Relaxed structures from a DFT study of P on S's site in MoS2 (P63/mmc)

They can include metastable forms and reference structures, such as a clean host or a free molecule. Learned potentials proposed many of the starting structures, and made any amorphous part.

A periodic cell (Mo18PS35, charge -1), relaxed in r2SCAN+rVV10:
54
Lattice="9.5196 0 0 4.7598 8.2442 0 0 0 12.4361" pbc="T T T"
S 1.588 0.916 1.558
S 4.762 0.915 1.558
S 7.937 0.916 1.559
S 3.175 3.662 1.558
S 6.35 3.662 1.558
S 9.523 3.661 1.559
S 4.761 6.411 1.557
S 7.935 6.41 1.558
S 11.109 6.41 1.558
Mo 3.171 1.825 3.112
Mo 6.345 1.826 3.112
Mo 9.518 1.826 3.116
Mo 4.758 4.574 3.11
Mo 7.932 4.573 3.112
Mo 11.104 4.574 3.113
Mo 6.344 7.323 3.111
Mo 9.518 7.322 3.112
Mo 12.691 7.323 3.112
S 1.588 0.913 4.67
S 4.762 0.913 4.667
S 7.937 0.914 4.671
S 3.177 3.662 4.666
S 6.348 3.662 4.665
S 9.523 3.659 4.67
S 4.763 6.409 4.665
S 7.936 6.41 4.665
S 11.109 6.41 4.667
P 9.52 1.828 7.698
S 3.163 1.827 7.768
S 6.355 1.828 7.766
S 4.758 4.575 7.764
S 7.935 4.57 7.773
S 11.1 4.569 7.768
S 6.342 7.331 7.773
S 9.518 7.325 7.777
S 12.697 7.333 7.766
Mo 1.588 0.919 9.328
Mo 4.766 0.92 9.324
Mo 7.944 0.92 9.325
Mo 3.181 3.666 9.316
Mo 6.345 3.665 9.317
Mo 9.524 3.662 9.327
Mo 4.763 6.406 9.318
Mo 7.934 6.412 9.327
Mo 11.114 6.413 9.324
S 3.178 1.835 10.873
S 6.344 1.836 10.874
S 9.52 1.829 10.871
S 4.756 4.574 10.872
S 7.921 4.572 10.873
S 11.115 4.576 10.872
S 6.336 7.316 10.874
S 9.521 7.324 10.872
S 12.699 7.319 10.874

A periodic cell (Mo18PS35, charge +1), relaxed in r2SCAN+rVV10:
54
Lattice="9.5196 0 0 4.7598 8.2442 0 0 0 12.4361" pbc="T T T"
S 1.592 0.911 1.576
S 4.764 0.913 1.58
S 7.934 0.911 1.577
S 3.176 3.66 1.58
S 6.35 3.659 1.58
S 9.523 3.663 1.575
S 4.762 6.407 1.58
S 7.937 6.407 1.579
S 11.109 6.408 1.58
Mo 3.17 1.825 3.137
Mo 6.346 1.825 3.138
Mo 9.518 1.826 3.129
Mo 4.758 4.573 3.138
Mo 7.933 4.573 3.136
Mo 11.103 4.573 3.138
Mo 6.344 7.323 3.135
Mo 9.518 7.323 3.136
Mo 12.69 7.324 3.137
S 1.581 0.919 4.683
S 4.762 0.917 4.684
S 7.944 0.921 4.685
S 3.175 3.663 4.684
S 6.349 3.664 4.684
S 9.521 3.656 4.685
S 4.762 6.414 4.683
S 7.934 6.413 4.683
S 11.108 6.413 4.685
P 9.52 1.825 7.742
S 4.759 4.574 7.744
S 12.691 7.319 7.75
S 3.174 1.825 7.752
S 6.341 1.827 7.751
S 7.928 4.575 7.756
S 11.106 4.575 7.753
S 6.346 7.317 7.755
S 9.518 7.323 7.762
Mo 1.589 0.915 9.291
Mo 4.765 0.925 9.304
Mo 7.946 0.921 9.287
Mo 3.184 3.667 9.291
Mo 6.341 3.666 9.293
Mo 9.523 3.666 9.293
Mo 4.761 6.404 9.292
Mo 7.937 6.413 9.304
Mo 11.117 6.411 9.302
S 3.174 1.838 10.85
S 6.345 1.84 10.849
S 9.52 1.831 10.849
S 4.756 4.577 10.85
S 11.116 4.576 10.848
S 12.702 7.321 10.849
S 7.919 4.573 10.851
S 6.335 7.317 10.851
S 9.52 7.325 10.854

A periodic cell (Mo18PS35, atomic moments summing to 0.9 μB), relaxed in r2SCAN+rVV10:
54
Lattice="9.5196 0 0 4.7598 8.2442 0 0 0 12.4361" pbc="T T T"
S 1.593 0.911 1.579
S 4.766 0.912 1.58
S 7.938 0.91 1.579
S 3.178 3.658 1.581
S 6.352 3.657 1.58
S 9.525 3.66 1.578
S 4.765 6.407 1.581
S 7.938 6.407 1.58
S 11.112 6.407 1.58
Mo 3.172 1.822 3.135
Mo 6.348 1.822 3.135
Mo 9.52 1.823 3.131
Mo 4.76 4.57 3.134
Mo 7.934 4.57 3.133
Mo 11.105 4.57 3.135
Mo 6.346 7.32 3.134
Mo 9.519 7.319 3.133
Mo 12.693 7.32 3.135
S 1.586 0.916 4.687
S 4.764 0.912 4.684
S 7.944 0.916 4.688
S 3.178 3.66 4.684
S 6.352 3.66 4.684
S 9.524 3.654 4.687
S 4.765 6.409 4.684
S 7.938 6.409 4.683
S 11.111 6.409 4.684
P 9.511 1.82 7.713
S 4.749 4.566 7.75
S 3.159 1.818 7.755
S 6.339 1.819 7.753
S 7.922 4.565 7.761
S 11.094 4.563 7.758
S 6.334 7.315 7.76
S 9.509 7.315 7.766
S 12.685 7.316 7.753
Mo 1.583 0.907 9.305
Mo 4.758 0.915 9.308
Mo 7.936 0.912 9.299
Mo 3.174 3.658 9.298
Mo 6.335 3.658 9.298
Mo 9.514 3.659 9.306
Mo 4.754 6.397 9.298
Mo 7.927 6.404 9.31
Mo 11.108 6.405 9.308
S 3.168 1.827 10.853
S 6.338 1.829 10.852
S 9.512 1.821 10.85
S 4.748 4.566 10.852
S 7.91 4.564 10.854
S 11.107 4.568 10.853
S 6.327 7.307 10.854
S 9.511 7.316 10.855
S 12.693 7.314 10.851

A periodic cell (Mo38PS75, charge +1), relaxed in r2SCAN+rVV10:
114
Lattice="-11.1062 -8.2442 0 1.5866 -13.7404 0 -3.1732 -5.4962 12.4361" pbc="T T T"
S -7.932 -21.068 1.567
S -9.52 -18.319 1.566
S -6.348 -18.321 1.568
S -7.934 -15.574 1.567
S -4.761 -15.573 1.567
S -1.587 -15.571 1.567
S -9.52 -12.824 1.564
S -6.347 -12.824 1.565
S -3.173 -12.824 1.567
S -0.002 -12.825 1.567
S -11.107 -10.075 1.567
S -7.934 -10.075 1.566
S -4.76 -10.076 1.566
S -1.586 -10.077 1.568
S -6.347 -7.327 1.567
S -3.174 -7.328 1.566
S 0 -7.329 1.566
S -4.761 -4.579 1.566
S -1.588 -4.579 1.565
Mo -9.52 -20.15 3.122
Mo -6.347 -20.15 3.126
Mo -7.934 -17.403 3.126
Mo -4.761 -17.402 3.125
Mo -9.52 -14.653 3.122
Mo -6.348 -14.653 3.122
Mo -3.175 -14.654 3.125
Mo 0 -14.654 3.126
Mo -11.106 -11.906 3.122
Mo -7.934 -11.905 3.121
Mo -4.761 -11.905 3.123
Mo -1.586 -11.906 3.126
Mo -9.52 -9.157 3.125
Mo -6.346 -9.157 3.123
Mo -3.173 -9.157 3.123
Mo 0.001 -9.159 3.125
Mo -4.76 -6.409 3.123
Mo -1.586 -6.409 3.121
Mo -3.174 -3.662 3.123
S -7.939 -21.064 4.678
S -9.521 -18.325 4.678
S -6.348 -18.318 4.677
S -3.174 -18.318 4.676
S -11.107 -15.569 4.675
S -7.935 -15.569 4.675
S -4.763 -15.569 4.676
S -1.588 -15.57 4.676
S -9.521 -12.821 4.675
S -6.349 -12.821 4.675
S -3.176 -12.821 4.676
S 0.004 -12.819 4.678
S -11.107 -10.074 4.676
S -7.934 -10.074 4.675
S -4.761 -10.073 4.675
S -1.588 -10.073 4.675
S -6.347 -7.325 4.676
S -3.173 -7.325 4.675
S -1.587 -4.577 4.675
S -11.101 -22.907 7.745
P -9.52 -20.153 7.723
S -6.346 -20.15 7.747
S -11.111 -17.406 7.746
S -7.93 -17.405 7.747
S -4.749 -17.398 7.746
S -1.581 -17.408 7.749
S -12.695 -14.662 7.748
S -6.343 -14.656 7.75
S -11.105 -11.924 7.747
S -1.59 -11.903 7.745
S -9.523 -9.166 7.747
S -3.186 -9.156 7.746
S -4.761 -6.412 7.749
S -9.52 -14.666 7.751
S -3.165 -14.652 7.75
S -7.937 -11.914 7.751
S -4.765 -11.906 7.751
S -6.357 -9.159 7.752
Mo -9.519 -23.834 9.295
Mo -11.109 -21.069 9.291
Mo -7.935 -21.069 9.295
Mo -12.706 -18.314 9.293
Mo -9.521 -18.32 9.295
Mo -6.335 -18.314 9.293
Mo -3.171 -18.319 9.299
Mo -11.112 -15.576 9.302
Mo -7.927 -15.574 9.301
Mo -4.751 -15.568 9.298
Mo -1.58 -15.576 9.3
Mo -12.693 -12.832 9.301
Mo -9.521 -12.835 9.303
Mo -6.349 -12.825 9.302
Mo -3.176 -12.817 9.3
Mo -7.941 -10.083 9.304
Mo -4.77 -10.072 9.3
Mo -6.348 -7.323 9.302
Mo -3.177 -7.328 9.301
S -9.522 -20.151 10.848
S -11.097 -22.906 10.85
S -7.942 -22.907 10.853
S -12.697 -20.139 10.851
S -6.345 -20.14 10.851
S -11.119 -17.407 10.853
S -7.922 -17.405 10.851
S -4.755 -17.398 10.852
S -1.583 -17.404 10.854
S -12.697 -14.659 10.858
S -9.52 -14.665 10.856
S -6.341 -14.656 10.854
S -3.166 -14.65 10.852
S -11.106 -11.916 10.856
S -7.937 -11.913 10.857
S -4.763 -11.903 10.854
S -6.355 -9.156 10.855
S -3.182 -9.157 10.855
S -4.761 -6.408 10.854

A periodic cell (Mo38PS75, atomic moments summing to 0.9 μB), relaxed in r2SCAN+rVV10:
114
Lattice="-11.1062 -8.2442 0 1.5866 -13.7404 0 -3.1732 -5.4962 12.4361" pbc="T T T"
S -7.931 -21.067 1.563
S -9.518 -18.319 1.563
S -6.346 -18.32 1.564
S -7.932 -15.572 1.562
S -4.759 -15.572 1.562
S -1.585 -15.57 1.563
S -9.518 -12.824 1.561
S -6.345 -12.823 1.562
S -3.172 -12.823 1.563
S 0.001 -12.824 1.564
S -11.105 -10.075 1.563
S -7.932 -10.075 1.562
S -4.759 -10.075 1.562
S -1.585 -10.076 1.564
S -6.346 -7.327 1.563
S -3.172 -7.327 1.562
S 0.002 -7.329 1.562
S -4.759 -4.579 1.562
S -1.585 -4.579 1.561
Mo -9.518 -20.15 3.121
Mo -6.345 -20.15 3.122
Mo -7.932 -17.402 3.122
Mo -4.758 -17.401 3.12
Mo -9.517 -14.654 3.119
Mo -6.345 -14.653 3.119
Mo -3.172 -14.653 3.12
Mo 0.002 -14.653 3.122
Mo -11.104 -11.906 3.119
Mo -7.931 -11.905 3.119
Mo -4.758 -11.905 3.119
Mo -1.584 -11.906 3.122
Mo -9.517 -9.157 3.121
Mo -6.344 -9.157 3.12
Mo -3.171 -9.157 3.119
Mo 0.003 -9.158 3.121
Mo -4.758 -6.409 3.119
Mo -1.584 -6.409 3.118
Mo -3.171 -3.661 3.119
S -7.935 -21.065 4.678
S -9.518 -18.323 4.678
S -6.345 -18.318 4.676
S -3.171 -18.318 4.674
S -11.105 -15.57 4.674
S -7.932 -15.57 4.675
S -4.759 -15.57 4.675
S -1.586 -15.57 4.675
S -9.518 -12.822 4.674
S -6.346 -12.822 4.674
S -3.173 -12.822 4.675
S 0.005 -12.821 4.678
S -11.105 -10.075 4.675
S -7.932 -10.074 4.675
S -4.759 -10.074 4.675
S -1.586 -10.074 4.675
S -6.345 -7.326 4.675
S -3.172 -7.326 4.674
S -1.585 -4.578 4.674
P -9.528 -20.156 7.715
S -11.109 -22.906 7.751
S -6.359 -20.154 7.753
S -11.117 -17.413 7.752
S -7.941 -17.413 7.753
S -4.76 -17.403 7.751
S -1.591 -17.41 7.752
S -12.703 -14.666 7.751
S -9.528 -14.67 7.755
S -6.352 -14.661 7.753
S -3.174 -14.656 7.754
S -11.114 -11.924 7.751
S -7.946 -11.916 7.753
S -4.772 -11.91 7.753
S -1.594 -11.908 7.75
S -9.533 -9.166 7.752
S -6.365 -9.162 7.755
S -3.192 -9.161 7.75
S -4.771 -6.414 7.753
Mo -9.528 -23.836 9.303
Mo -11.116 -21.073 9.302
Mo -7.946 -21.074 9.306
Mo -12.713 -18.319 9.302
Mo -9.53 -18.328 9.306
Mo -6.345 -18.319 9.301
Mo -3.179 -18.324 9.306
Mo -11.121 -15.581 9.309
Mo -7.937 -15.579 9.308
Mo -4.761 -15.573 9.305
Mo -1.591 -15.58 9.307
Mo -12.702 -12.836 9.306
Mo -9.53 -12.839 9.308
Mo -6.357 -12.83 9.306
Mo -3.185 -12.824 9.307
Mo -7.949 -10.087 9.309
Mo -4.778 -10.077 9.306
Mo -6.357 -7.329 9.308
Mo -3.187 -7.332 9.306
S -11.106 -22.911 10.859
S -7.95 -22.913 10.861
S -9.53 -20.157 10.858
S -12.706 -20.146 10.859
S -6.353 -20.146 10.859
S -11.127 -17.412 10.862
S -7.932 -17.411 10.86
S -4.763 -17.403 10.861
S -1.591 -17.409 10.861
S -12.705 -14.664 10.864
S -9.528 -14.669 10.862
S -6.35 -14.66 10.861
S -3.175 -14.655 10.86
S -11.115 -11.921 10.862
S -7.945 -11.917 10.863
S -4.772 -11.908 10.861
S -6.363 -9.162 10.861
S -3.19 -9.162 10.861
S -4.77 -6.412 10.861

A periodic cell (Mo38PS75, charge -1), relaxed in r2SCAN+rVV10:
114
Lattice="-11.1062 -8.2442 0 1.5866 -13.7404 0 -3.1732 -5.4962 12.4361" pbc="T T T"
S -7.935 -21.069 1.556
S -9.52 -18.323 1.556
S -6.348 -18.322 1.556
S -7.934 -15.574 1.555
S -4.761 -15.574 1.554
S -1.587 -15.573 1.555
S -9.52 -12.825 1.554
S -6.347 -12.826 1.554
S -3.174 -12.825 1.555
S 0 -12.825 1.556
S -11.107 -10.076 1.556
S -7.934 -10.077 1.555
S -4.761 -10.078 1.554
S -1.586 -10.078 1.556
S -6.348 -7.329 1.555
S -3.174 -7.329 1.555
S -0.001 -7.33 1.555
S -4.761 -4.581 1.555
S -1.587 -4.581 1.555
Mo -9.521 -20.154 3.115
Mo -6.348 -20.154 3.111
Mo -7.935 -17.406 3.111
Mo -4.761 -17.406 3.11
Mo -9.521 -14.658 3.11
Mo -6.348 -14.658 3.11
Mo -3.175 -14.658 3.11
Mo -0.001 -14.657 3.111
Mo -11.107 -11.91 3.11
Mo -7.934 -11.91 3.11
Mo -4.761 -11.91 3.111
Mo -1.587 -11.91 3.111
Mo -9.521 -9.161 3.111
Mo -6.347 -9.162 3.111
Mo -3.174 -9.162 3.11
Mo -0.001 -9.162 3.111
Mo -4.761 -6.414 3.111
Mo -1.588 -6.414 3.11
Mo -3.174 -3.665 3.111
S -7.934 -21.069 4.67
S -9.521 -18.322 4.67
S -6.347 -18.322 4.667
S -3.174 -18.322 4.666
S -11.107 -15.573 4.666
S -7.934 -15.573 4.667
S -4.761 -15.574 4.666
S -1.588 -15.573 4.667
S -9.521 -12.825 4.666
S -6.348 -12.826 4.666
S -3.174 -12.826 4.667
S -0.001 -12.825 4.67
S -11.107 -10.078 4.667
S -7.934 -10.077 4.667
S -4.76 -10.078 4.666
S -1.588 -10.078 4.667
S -6.347 -7.33 4.667
S -3.174 -7.33 4.666
S -1.587 -4.581 4.666
P -9.52 -20.152 7.714
S -11.1 -22.891 7.77
S -6.359 -20.151 7.77
S -11.102 -17.415 7.771
S -7.939 -17.414 7.77
S -4.757 -17.401 7.767
S -1.583 -17.401 7.767
S -12.693 -14.661 7.767
S -9.52 -14.664 7.771
S -6.346 -14.658 7.768
S -3.167 -14.652 7.771
S -11.106 -11.912 7.767
S -7.937 -11.908 7.768
S -4.759 -11.906 7.768
S -1.576 -11.907 7.77
S -9.527 -9.151 7.771
S -6.355 -9.156 7.771
S -3.178 -9.159 7.767
S -4.765 -6.41 7.767
Mo -9.52 -23.822 9.323
Mo -11.101 -21.064 9.334
Mo -7.94 -21.064 9.334
Mo -12.699 -18.318 9.323
Mo -9.52 -18.327 9.334
Mo -6.342 -18.317 9.323
Mo -3.171 -18.317 9.321
Mo -11.108 -15.575 9.326
Mo -7.931 -15.575 9.326
Mo -4.756 -15.57 9.323
Mo -1.583 -15.572 9.326
Mo -12.693 -12.827 9.321
Mo -9.521 -12.829 9.323
Mo -6.347 -12.824 9.322
Mo -3.173 -12.82 9.326
Mo -7.937 -10.076 9.326
Mo -4.765 -10.073 9.322
Mo -6.35 -7.324 9.325
Mo -3.178 -7.327 9.321
S -11.101 -22.909 10.883
S -7.94 -22.91 10.882
S -9.521 -20.152 10.887
S -12.699 -20.142 10.882
S -6.343 -20.142 10.882
S -11.119 -17.405 10.882
S -7.922 -17.405 10.882
S -4.755 -17.401 10.877
S -1.585 -17.405 10.877
S -12.696 -14.658 10.877
S -9.52 -14.661 10.878
S -6.344 -14.655 10.877
S -3.17 -14.653 10.878
S -11.107 -11.914 10.877
S -7.935 -11.911 10.877
S -4.763 -11.905 10.877
S -6.351 -9.158 10.878
S -3.18 -9.157 10.877
S -4.761 -6.409 10.877

A periodic cell (Mo18PS35, charge +1), relaxed in HSE06:
54
Lattice="9.5196 0 0 4.7598 8.2442 0 0 0 12.4361" pbc="T T T"
S 1.591 0.91 1.605
S 4.763 0.912 1.608
S 7.933 0.91 1.605
S 3.175 3.659 1.609
S 6.349 3.658 1.608
S 9.522 3.662 1.604
S 4.762 6.406 1.608
S 7.936 6.407 1.608
S 11.109 6.407 1.609
Mo 3.169 1.824 3.142
Mo 6.345 1.824 3.143
Mo 9.517 1.825 3.134
Mo 4.756 4.572 3.143
Mo 7.931 4.571 3.142
Mo 11.101 4.572 3.143
Mo 6.343 7.322 3.141
Mo 9.516 7.322 3.141
Mo 12.69 7.323 3.143
S 1.58 0.92 4.669
S 4.761 0.916 4.668
S 7.944 0.921 4.671
S 3.173 3.662 4.668
S 6.349 3.663 4.668
S 9.52 3.654 4.67
S 4.761 6.413 4.668
S 7.934 6.412 4.667
S 11.107 6.412 4.669
S 3.175 1.826 7.769
S 6.343 1.827 7.766
P 9.521 1.828 7.754
S 4.759 4.574 7.76
S 7.929 4.577 7.772
S 11.107 4.576 7.771
S 6.346 7.318 7.77
S 9.519 7.323 7.78
S 12.692 7.32 7.766
Mo 1.593 0.915 9.289
Mo 4.767 0.927 9.298
Mo 7.945 0.92 9.284
Mo 3.186 3.668 9.285
Mo 6.343 3.666 9.286
Mo 9.524 3.671 9.292
Mo 4.763 6.405 9.285
Mo 7.936 6.413 9.299
Mo 11.12 6.412 9.297
S 3.176 1.839 10.819
S 6.346 1.842 10.819
S 9.522 1.832 10.819
S 4.758 4.577 10.818
S 7.918 4.575 10.821
S 11.118 4.577 10.819
S 6.335 7.317 10.821
S 9.52 7.326 10.823
S 12.705 7.321 10.819

A periodic cell (Mo18PS35, net moment 1 μB), relaxed in HSE06:
54
Lattice="9.5196 0 0 4.7598 8.2442 0 0 0 12.4361" pbc="T T T"
S 1.591 0.909 1.598
S 4.764 0.91 1.599
S 7.936 0.909 1.598
S 3.176 3.657 1.6
S 6.351 3.656 1.599
S 9.524 3.658 1.597
S 4.763 6.405 1.6
S 7.936 6.405 1.598
S 11.111 6.405 1.599
Mo 3.172 1.822 3.135
Mo 6.348 1.822 3.135
Mo 9.519 1.823 3.131
Mo 4.76 4.57 3.134
Mo 7.934 4.57 3.133
Mo 11.105 4.57 3.135
Mo 6.346 7.32 3.134
Mo 9.519 7.319 3.133
Mo 12.693 7.32 3.135
S 1.585 0.914 4.668
S 4.763 0.911 4.666
S 7.942 0.915 4.669
S 3.177 3.659 4.665
S 6.351 3.659 4.665
S 9.522 3.653 4.668
S 4.763 6.408 4.665
S 7.937 6.407 4.664
S 11.109 6.408 4.665
P 9.512 1.821 7.732
S 3.161 1.819 7.774
S 6.341 1.821 7.772
S 4.75 4.567 7.769
S 7.923 4.566 7.78
S 11.095 4.564 7.777
S 6.336 7.316 7.779
S 9.511 7.316 7.785
S 12.686 7.317 7.772
Mo 1.583 0.908 9.305
Mo 4.758 0.915 9.308
Mo 7.936 0.912 9.299
Mo 3.174 3.658 9.298
Mo 6.335 3.658 9.298
Mo 9.515 3.659 9.306
Mo 4.754 6.397 9.298
Mo 7.927 6.404 9.31
Mo 11.108 6.405 9.308
S 3.17 1.828 10.834
S 6.339 1.831 10.833
S 9.514 1.822 10.832
S 4.75 4.567 10.833
S 7.911 4.566 10.836
S 11.109 4.569 10.834
S 6.328 7.309 10.835
S 9.512 7.318 10.836
S 12.694 7.315 10.832

A periodic cell (Mo18PS35, charge -1), relaxed in HSE06:
54
Lattice="9.5196 0 0 4.7598 8.2442 0 0 0 12.4361" pbc="T T T"
S 1.586 0.914 1.577
S 4.761 0.914 1.577
S 7.935 0.914 1.578
S 3.173 3.661 1.577
S 6.349 3.661 1.577
S 9.521 3.66 1.578
S 4.76 6.41 1.576
S 7.934 6.408 1.576
S 11.108 6.409 1.577
Mo 3.171 1.825 3.112
Mo 6.345 1.825 3.112
Mo 9.517 1.826 3.116
Mo 4.758 4.574 3.11
Mo 7.932 4.573 3.112
Mo 11.104 4.573 3.113
Mo 6.344 7.323 3.111
Mo 9.518 7.322 3.112
Mo 12.691 7.323 3.112
S 4.761 0.912 4.648
S 3.176 3.661 4.647
S 6.347 3.661 4.647
S 4.761 6.408 4.646
S 7.935 6.409 4.646
S 11.107 6.409 4.648
S 1.587 0.912 4.651
S 7.935 0.913 4.652
S 9.521 3.658 4.651
P 9.522 1.829 7.717
S 3.165 1.828 7.787
S 6.357 1.829 7.785
S 4.76 4.576 7.782
S 7.937 4.571 7.792
S 11.102 4.57 7.787
S 6.343 7.332 7.792
S 9.52 7.326 7.796
S 12.698 7.334 7.785
Mo 1.588 0.919 9.328
Mo 4.766 0.92 9.325
Mo 7.944 0.92 9.325
Mo 3.181 3.667 9.316
Mo 6.345 3.665 9.317
Mo 9.524 3.662 9.327
Mo 4.763 6.406 9.318
Mo 7.935 6.412 9.327
Mo 11.115 6.413 9.324
S 3.179 1.837 10.854
S 6.346 1.837 10.855
S 9.521 1.83 10.852
S 4.758 4.575 10.853
S 7.923 4.573 10.854
S 11.117 4.578 10.853
S 6.337 7.317 10.855
S 9.523 7.325 10.854
S 12.701 7.32 10.855

A periodic cell (Mo18PS35, charge +1), relaxed in DD-RSH-CAM:
54
Lattice="9.5196 0 0 4.7598 8.2442 0 0 0 12.4361" pbc="T T T"
S 1.591 0.91 1.605
S 4.763 0.912 1.609
S 7.933 0.91 1.605
S 3.175 3.659 1.609
S 6.349 3.658 1.609
S 9.523 3.663 1.604
S 4.762 6.406 1.609
S 7.936 6.407 1.608
S 11.109 6.407 1.609
Mo 3.169 1.824 3.142
Mo 6.345 1.824 3.143
Mo 9.516 1.825 3.133
Mo 4.756 4.572 3.143
Mo 7.931 4.571 3.142
Mo 11.101 4.572 3.143
Mo 6.342 7.322 3.141
Mo 9.516 7.322 3.141
Mo 12.689 7.323 3.143
S 1.58 0.92 4.668
S 4.761 0.917 4.668
S 7.944 0.921 4.67
S 3.173 3.663 4.668
S 6.349 3.663 4.668
S 9.52 3.654 4.669
S 4.761 6.413 4.667
S 7.934 6.412 4.667
S 11.108 6.413 4.668
S 3.175 1.826 7.769
S 6.343 1.827 7.767
P 9.521 1.828 7.752
S 4.759 4.574 7.761
S 7.929 4.577 7.773
S 11.107 4.575 7.771
S 6.346 7.318 7.771
S 9.519 7.323 7.78
S 12.692 7.319 7.766
Mo 1.594 0.914 9.289
Mo 4.767 0.927 9.298
Mo 7.944 0.92 9.285
Mo 3.186 3.668 9.285
Mo 6.343 3.666 9.286
Mo 9.524 3.672 9.292
Mo 4.763 6.405 9.285
Mo 7.936 6.413 9.299
Mo 11.12 6.413 9.297
S 3.177 1.839 10.819
S 6.345 1.842 10.819
S 9.521 1.832 10.817
S 4.758 4.577 10.818
S 7.917 4.575 10.822
S 11.119 4.577 10.819
S 6.335 7.316 10.822
S 9.519 7.325 10.823
S 12.705 7.32 10.82

A periodic cell (Mo18PS35, net moment 1 μB), relaxed in DD-RSH-CAM:
54
Lattice="9.5196 0 0 4.7598 8.2442 0 0 0 12.4361" pbc="T T T"
S 1.591 0.909 1.598
S 4.764 0.91 1.599
S 7.936 0.909 1.599
S 3.177 3.657 1.6
S 6.351 3.656 1.599
S 9.524 3.659 1.597
S 4.764 6.405 1.6
S 7.937 6.406 1.599
S 11.111 6.405 1.599
Mo 3.172 1.822 3.135
Mo 6.347 1.822 3.135
Mo 9.519 1.823 3.131
Mo 4.76 4.57 3.134
Mo 7.934 4.569 3.133
Mo 11.105 4.57 3.135
Mo 6.346 7.32 3.134
Mo 9.519 7.319 3.133
Mo 12.692 7.32 3.135
S 1.585 0.915 4.668
S 4.763 0.911 4.665
S 7.942 0.915 4.669
S 3.177 3.659 4.665
S 6.351 3.659 4.665
S 9.523 3.653 4.668
S 4.763 6.408 4.665
S 7.937 6.408 4.664
S 11.109 6.408 4.665
P 9.512 1.821 7.732
S 3.16 1.819 7.775
S 6.34 1.821 7.772
S 4.75 4.567 7.769
S 7.923 4.566 7.78
S 11.095 4.564 7.778
S 6.335 7.316 7.779
S 9.51 7.316 7.785
S 12.686 7.317 7.772
Mo 1.583 0.908 9.305
Mo 4.759 0.915 9.308
Mo 7.936 0.912 9.299
Mo 3.175 3.658 9.298
Mo 6.335 3.658 9.298
Mo 9.515 3.659 9.306
Mo 4.754 6.397 9.298
Mo 7.927 6.404 9.31
Mo 11.108 6.405 9.308
S 3.17 1.828 10.834
S 6.339 1.83 10.832
S 9.514 1.822 10.831
S 4.749 4.567 10.833
S 7.911 4.566 10.835
S 11.109 4.569 10.834
S 6.328 7.309 10.835
S 9.512 7.317 10.835
S 12.694 7.315 10.832

A periodic cell (Mo18PS35, charge -1), relaxed in DD-RSH-CAM:
54
Lattice="9.5196 0 0 4.7598 8.2442 0 0 0 12.4361" pbc="T T T"
S 1.587 0.914 1.578
S 4.761 0.914 1.577
S 7.935 0.915 1.578
S 3.173 3.661 1.577
S 6.349 3.661 1.577
S 9.521 3.66 1.578
S 4.76 6.41 1.577
S 7.934 6.409 1.577
S 11.108 6.409 1.577
Mo 3.17 1.825 3.112
Mo 6.345 1.825 3.112
Mo 9.517 1.826 3.116
Mo 4.758 4.574 3.11
Mo 7.932 4.573 3.112
Mo 11.104 4.573 3.113
Mo 6.344 7.323 3.111
Mo 9.518 7.322 3.112
Mo 12.691 7.322 3.112
S 4.761 0.912 4.647
S 3.176 3.661 4.646
S 6.347 3.662 4.646
S 4.762 6.408 4.646
S 7.935 6.41 4.646
S 11.107 6.409 4.648
S 1.587 0.912 4.651
S 7.936 0.913 4.652
S 9.521 3.658 4.651
P 9.521 1.829 7.718
S 3.164 1.828 7.787
S 6.356 1.829 7.785
S 4.76 4.576 7.783
S 7.936 4.571 7.793
S 11.101 4.57 7.788
S 6.343 7.332 7.793
S 9.519 7.325 7.797
S 12.698 7.334 7.785
Mo 1.588 0.919 9.328
Mo 4.767 0.92 9.325
Mo 7.944 0.92 9.325
Mo 3.181 3.667 9.316
Mo 6.345 3.665 9.317
Mo 9.524 3.662 9.327
Mo 4.763 6.406 9.318
Mo 7.935 6.412 9.327
Mo 11.115 6.413 9.324
S 3.179 1.836 10.853
S 6.345 1.837 10.855
S 9.521 1.83 10.852
S 4.758 4.575 10.852
S 7.922 4.573 10.854
S 11.116 4.577 10.853
S 6.337 7.317 10.855
S 9.522 7.325 10.853
S 12.7 7.32 10.855
